Crystal record: ErFeNiSi2 (I-4m2)

ErFeNiSi2 was built from ErRuNiSi2 (I-4m2; itself made from ErCo2Si2 by substitution) by replacing Ru by Fe.

How was it computed?
Structure relaxed by PBE in the program VASP. Relaxed separately: the machine-learned potential MACE-MPA-0.

Computing times, on virtual CPUs of a shared server
Method | k-points | One run
PBE (VASP) | 9×9×9 | 2.5 min on 8 CPUs
MACE-MPA-0 | n/a | under 1 s on 1 CPU
One run is the wall time to compute the 5-atom cell from scratch, at fixed geometry with those k-points, plus any analysis of its bands, orbitals and charges, which differs between methods.

The density of states is a broadened average over interpolated bands, and can be 20% or more from the value at the Fermi level itself. PBE: Without U the 4f levels lie too near the Fermi level. The spins were started parallel, and another order may lie lower.

Where are the atoms?
The crystal is tetragonal (I-4m2). Its primitive cell in extended XYZ format, in Å:
5
Lattice="0 -3.8834 0 -3.8834 0 0 1.9417 -1.9417 -4.9125" pbc="T T T"
Si 0 -3.883 -3.668
Si -1.942 -1.942 -1.245
Ni 0 -1.942 -2.456
Fe -1.942 -3.883 -2.456
Er 0 0 0

What does the calculation predict?
Property | Method and value
Formation energy (eV/atom) | PBE gives −0.685, MACE-MPA-0 gives −0.771
Spin moment per atom (μB) | PBE gives 0.53
Volume per atom (Å³) | PBE gives 14.82, MACE-MPA-0 gives 14.81
Bulk modulus (GPa) | MACE-MPA-0 gives 134
Density of states at E_F (states/eV per atom) | PBE gives 2.14

It has no band gap in PBE, and the states at the Fermi level are mainly Er f.

What is known of its stability?
At 0 K, MACE-MPA-0 finds no imaginary vibration in a supercell of 40 atoms.